Relaxed structures: Sr2HfTiO6

Biaxial strain was applied to Sr2HfTiO6 in the (001) plane. Positive strain is tensile. Indices refer to the conventional cell of the ordered crystal (Amm2). On the cubic axes of the simpler crystal in which Ti and Hf aren't told apart, (001) is of the type {110}. The atoms and the rest of the lattice relaxed, so that the only stress is the imposed one.

Sr2HfTiO6 (Amm2), -1.5% biaxial strain in the (001) plane, relaxed in r2SCAN (doubtful):
{"group": "Amm2", "cell": {"a": 7.832, "b": 5.638, "c": 5.834}, "sites": [["Hf", "2a", 0, 0, 0.5052], ["O", "4c", 0.2609, 0, 0.5266], ["O", "4d", 0, 0.2463, 0.7644], ["O", "4e", 0.5, 0.2453, 0.265], ["Sr", "4c", 0.2603, 0, 0.9827], ["Ti", "2b", 0.5, 0, 0.4752]]}

Sr2HfTiO6 (Amm2), -1.5% biaxial strain in the (001) plane, relaxed in PBEsol:
{"group": "Amm2", "cell": {"a": 7.797, "b": 5.617, "c": 5.827}, "sites": [["Hf", "2a", 0, 0, 0.5049], ["O", "4c", 0.2612, 0, 0.5295], ["O", "4d", 0, 0.2436, 0.7682], ["O", "4e", 0.5, 0.246, 0.2643], ["Sr", "4c", 0.2608, 0, 0.9776], ["Ti", "2b", 0.5, 0, 0.4738]]}

Sr2HfTiO6 (Amm2), +1.5% biaxial strain in the (001) plane, relaxed in r2SCAN (doubtful):
{"group": "Amm2", "cell": {"a": 8.07, "b": 5.81, "c": 5.707}, "sites": [["Hf", "2a", 0, 0, 0.5058], ["O", "4c", 0.2606, 0, 0.5196], ["O", "4d", 0, 0.2453, 0.7651], ["O", "4e", 0.5, 0.2436, 0.2658], ["Sr", "4c", 0.2611, 0, 0.9869], ["Ti", "2b", 0.5, 0, 0.4774]]}

Sr2HfTiO6 (Amm2), +1.5% biaxial strain in the (001) plane, relaxed in PBEsol:
{"group": "Amm2", "cell": {"a": 8.035, "b": 5.788, "c": 5.691}, "sites": [["Hf", "2a", 0, 0, 0.5058], ["O", "4c", 0.2608, 0, 0.5211], ["O", "4d", 0, 0.2417, 0.7704], ["O", "4e", 0.5, 0.2446, 0.2646], ["Sr", "4c", 0.2617, 0, 0.9819], ["Ti", "2b", 0.5, 0, 0.4761]]}

Sr2HfTiO6 (Amm2), +3% biaxial strain in the (001) plane, relaxed in r2SCAN (doubtful):
{"group": "Amm2", "cell": {"a": 8.19, "b": 5.896, "c": 5.65}, "sites": [["Hf", "2a", 0, 0, 0.506], ["O", "4c", 0.2605, 0, 0.5174], ["O", "4d", 0, 0.2453, 0.7651], ["O", "4e", 0.5, 0.242, 0.266], ["Sr", "4c", 0.2614, 0, 0.9887], ["Ti", "2b", 0.5, 0, 0.4774]]}

Sr2HfTiO6 (Amm2), +3% biaxial strain in the (001) plane, relaxed in PBEsol:
{"group": "Amm2", "cell": {"a": 8.153, "b": 5.873, "c": 5.63}, "sites": [["Hf", "2a", 0, 0, 0.5061], ["O", "4c", 0.2607, 0, 0.5181], ["O", "4d", 0, 0.241, 0.7715], ["O", "4e", 0.5, 0.2433, 0.2644], ["Sr", "4c", 0.2621, 0, 0.9837], ["Ti", "2b", 0.5, 0, 0.4761]]}

Sr2HfTiO6 (Amm2), +3% biaxial strain in the (001) plane, other dimensions held, relaxed in r2SCAN (doubtful):
{"group": "Amm2", "cell": {"a": 8.19, "b": 5.896, "c": 5.768}, "sites": [["Hf", "2a", 0, 0, 0.5057], ["O", "4c", 0.2605, 0, 0.5211], ["O", "4d", 0, 0.2444, 0.7673], ["O", "4e", 0.5, 0.2414, 0.2696], ["Sr", "4c", 0.261, 0, 0.9812], ["Ti", "2b", 0.5, 0, 0.4738]]}

Sr2HfTiO6 (Amm2), +3% biaxial strain in the (001) plane, other dimensions held, relaxed in PBEsol:
{"group": "Amm2", "cell": {"a": 8.153, "b": 5.873, "c": 5.757}, "sites": [["Hf", "2a", 0, 0, 0.5058], ["O", "4c", 0.2608, 0, 0.5228], ["O", "4d", 0, 0.2411, 0.7725], ["O", "4e", 0.5, 0.2428, 0.2692], ["Sr", "4c", 0.2616, 0, 0.975], ["Ti", "2b", 0.5, 0, 0.4729]]}
